Relaxed structures: In4Ga2P3As3

In In4Ga2P3As3, every P atom was replaced by N or Sb. Each began in the structure of In4Ga2P3As3, and the atoms and the lattice relaxed within its symmetry.

In4Ga2P3As3 (P3m1), relaxed in AM05 (VASP):
{"group": "P3m1", "cell": {"a": 4.137, "c": 20.303}, "sites": [["As", "1b", "1/3", "2/3", 0.0002], ["As", "1b", "1/3", "2/3", 0.496], ["As", "1c", "2/3", "1/3", 0.6744], ["Ga", "1a", 0, 0, 0.2082], ["Ga", "1a", 0, 0, 0.7124], ["In", "1b", "1/3", "2/3", 0.3668], ["In", "1b", "1/3", "2/3", 0.871], ["In", "1c", "2/3", "1/3", 0.0489], ["In", "1c", "2/3", "1/3", 0.5446], ["P", "1a", 0, 0, 0.3244], ["P", "1a", 0, 0, 0.8285], ["P", "1c", "2/3", "1/3", 0.1745]]}

In4Ga2P3As3 (P3m1), relaxed in vdW-DF3-opt2 (Quantum ESPRESSO):
{"group": "P3m1", "cell": {"a": 4.16, "c": 20.456}, "sites": [["As", "1b", "1/3", "2/3", 0.0002], ["As", "1b", "1/3", "2/3", 0.4958], ["As", "1c", "2/3", "1/3", 0.6744], ["Ga", "1a", 0, 0, 0.2081], ["Ga", "1a", 0, 0, 0.7125], ["In", "1b", "1/3", "2/3", 0.3665], ["In", "1b", "1/3", "2/3", 0.8711], ["In", "1c", "2/3", "1/3", 0.0494], ["In", "1c", "2/3", "1/3", 0.5449], ["P", "1a", 0, 0, 0.3242], ["P", "1a", 0, 0, 0.8285], ["P", "1c", "2/3", "1/3", 0.1746]]}

In4Ga2P3As3 (P3m1), relaxed in LDA (CP2K):
{"group": "P3m1", "cell": {"a": 4.101, "c": 20.161}, "sites": [["As", "1b", "1/3", "2/3", 0.0002], ["As", "1b", "1/3", "2/3", 0.496], ["As", "1c", "2/3", "1/3", 0.6744], ["Ga", "1a", 0, 0, 0.208], ["Ga", "1a", 0, 0, 0.7122], ["In", "1b", "1/3", "2/3", 0.3668], ["In", "1b", "1/3", "2/3", 0.8712], ["In", "1c", "2/3", "1/3", 0.0492], ["In", "1c", "2/3", "1/3", 0.5449], ["P", "1a", 0, 0, 0.3242], ["P", "1a", 0, 0, 0.8284], ["P", "1c", "2/3", "1/3", 0.1746]]}

In4Ga2N3As3 (P3m1), unstable to distortion according to a learned potential, relaxed in PBEsol (our DFT code):
{"group": "P3m1", "cell": {"a": 3.769, "c": 19.125}, "sites": [["As", "1b", "1/3", "2/3", 0.0027], ["As", "1b", "1/3", "2/3", 0.4782], ["As", "1c", "2/3", "1/3", 0.681], ["Ga", "1a", 0, 0, 0.2082], ["Ga", "1a", 0, 0, 0.7318], ["In", "1b", "1/3", "2/3", 0.3395], ["In", "1b", "1/3", "2/3", 0.8647], ["In", "1c", "2/3", "1/3", 0.0715], ["In", "1c", "2/3", "1/3", 0.546], ["N", "1a", 0, 0, 0.3095], ["N", "1a", 0, 0, 0.8332], ["N", "1c", "2/3", "1/3", 0.1838]]}

In4Ga2N3As3 (P3m1), unstable to distortion according to a learned potential, relaxed in vdW-DF3-opt2 (Quantum ESPRESSO):
{"group": "P3m1", "cell": {"a": 3.799, "c": 19.279}, "sites": [["As", "1b", "1/3", "2/3", 0.0027], ["As", "1b", "1/3", "2/3", 0.4782], ["As", "1c", "2/3", "1/3", 0.6813], ["Ga", "1a", 0, 0, 0.2082], ["Ga", "1a", 0, 0, 0.7318], ["In", "1b", "1/3", "2/3", 0.3392], ["In", "1b", "1/3", "2/3", 0.8648], ["In", "1c", "2/3", "1/3", 0.0716], ["In", "1c", "2/3", "1/3", 0.5461], ["N", "1a", 0, 0, 0.3094], ["N", "1a", 0, 0, 0.8331], ["N", "1c", "2/3", "1/3", 0.1835]]}

In4Ga2N3As3 (P3m1), unstable to distortion according to a learned potential, relaxed in LDA (CP2K):
{"group": "P3m1", "cell": {"a": 3.747, "c": 19.013}, "sites": [["As", "1b", "1/3", "2/3", 0.0028], ["As", "1b", "1/3", "2/3", 0.4784], ["As", "1c", "2/3", "1/3", 0.681], ["Ga", "1a", 0, 0, 0.2081], ["Ga", "1a", 0, 0, 0.7314], ["In", "1b", "1/3", "2/3", 0.3397], ["In", "1b", "1/3", "2/3", 0.8649], ["In", "1c", "2/3", "1/3", 0.0713], ["In", "1c", "2/3", "1/3", 0.5459], ["N", "1a", 0, 0, 0.3096], ["N", "1a", 0, 0, 0.8331], ["N", "1c", "2/3", "1/3", 0.1838]]}

In4Ga2Sb3As3 (P3m1), relaxed in r2SCAN (our DFT code):
{"group": "P3m1", "cell": {"a": 4.381, "c": 21.536}, "sites": [["As", "1b", "1/3", "2/3", 0.5059], ["As", "1b", "1/3", "2/3", 0.9974], ["As", "1c", "2/3", "1/3", 0.6689], ["Ga", "1a", 0, 0, 0.2096], ["Ga", "1a", 0, 0, 0.7009], ["In", "1b", "1/3", "2/3", 0.3838], ["In", "1b", "1/3", "2/3", 0.8749], ["In", "1c", "2/3", "1/3", 0.0371], ["In", "1c", "2/3", "1/3", 0.5457], ["Sb", "1a", 0, 0, 0.3324], ["Sb", "1a", 0, 0, 0.8241], ["Sb", "1c", "2/3", "1/3", 0.1692]]}

In4Ga2Sb3As3 (P3m1), relaxed in PBEsol (our DFT code):
{"group": "P3m1", "cell": {"a": 4.363, "c": 21.448}, "sites": [["As", "1b", "1/3", "2/3", 0.5062], ["As", "1b", "1/3", "2/3", 0.9975], ["As", "1c", "2/3", "1/3", 0.6693], ["Ga", "1a", 0, 0, 0.2094], ["Ga", "1a", 0, 0, 0.7003], ["In", "1b", "1/3", "2/3", 0.3842], ["In", "1b", "1/3", "2/3", 0.8751], ["In", "1c", "2/3", "1/3", 0.037], ["In", "1c", "2/3", "1/3", 0.5459], ["Sb", "1a", 0, 0, 0.3323], ["Sb", "1a", 0, 0, 0.8238], ["Sb", "1c", "2/3", "1/3", 0.169]]}

In4Ga2Sb3As3 (P3m1), relaxed in AM05 (VASP):
{"group": "P3m1", "cell": {"a": 4.377, "c": 21.501}, "sites": [["As", "1b", "1/3", "2/3", 0.5061], ["As", "1b", "1/3", "2/3", 0.9975], ["As", "1c", "2/3", "1/3", 0.6692], ["Ga", "1a", 0, 0, 0.2094], ["Ga", "1a", 0, 0, 0.7005], ["In", "1b", "1/3", "2/3", 0.3841], ["In", "1b", "1/3", "2/3", 0.875], ["In", "1c", "2/3", "1/3", 0.037], ["In", "1c", "2/3", "1/3", 0.5458], ["Sb", "1a", 0, 0, 0.3324], ["Sb", "1a", 0, 0, 0.8241], ["Sb", "1c", "2/3", "1/3", 0.169]]}

In4Ga2Sb3As3 (P3m1), relaxed in vdW-DF3-opt2 (Quantum ESPRESSO):
{"group": "P3m1", "cell": {"a": 4.401, "c": 21.618}, "sites": [["As", "1b", "1/3", "2/3", 0.506], ["As", "1b", "1/3", "2/3", 0.9975], ["As", "1c", "2/3", "1/3", 0.6693], ["Ga", "1a", 0, 0, 0.2094], ["Ga", "1a", 0, 0, 0.7005], ["In", "1b", "1/3", "2/3", 0.3839], ["In", "1b", "1/3", "2/3", 0.875], ["In", "1c", "2/3", "1/3", 0.0372], ["In", "1c", "2/3", "1/3", 0.5458], ["Sb", "1a", 0, 0, 0.3323], ["Sb", "1a", 0, 0, 0.824], ["Sb", "1c", "2/3", "1/3", 0.1692]]}

In4Ga2Sb3As3 (P3m1), relaxed in LDA (CP2K):
{"group": "P3m1", "cell": {"a": 4.331, "c": 21.274}, "sites": [["As", "1b", "1/3", "2/3", 0.506], ["As", "1b", "1/3", "2/3", 0.9976], ["As", "1c", "2/3", "1/3", 0.6694], ["Ga", "1a", 0, 0, 0.2093], ["Ga", "1a", 0, 0, 0.7005], ["In", "1b", "1/3", "2/3", 0.3838], ["In", "1b", "1/3", "2/3", 0.8749], ["In", "1c", "2/3", "1/3", 0.0373], ["In", "1c", "2/3", "1/3", 0.5458], ["Sb", "1a", 0, 0, 0.3323], ["Sb", "1a", 0, 0, 0.824], ["Sb", "1c", "2/3", "1/3", 0.1691]]}
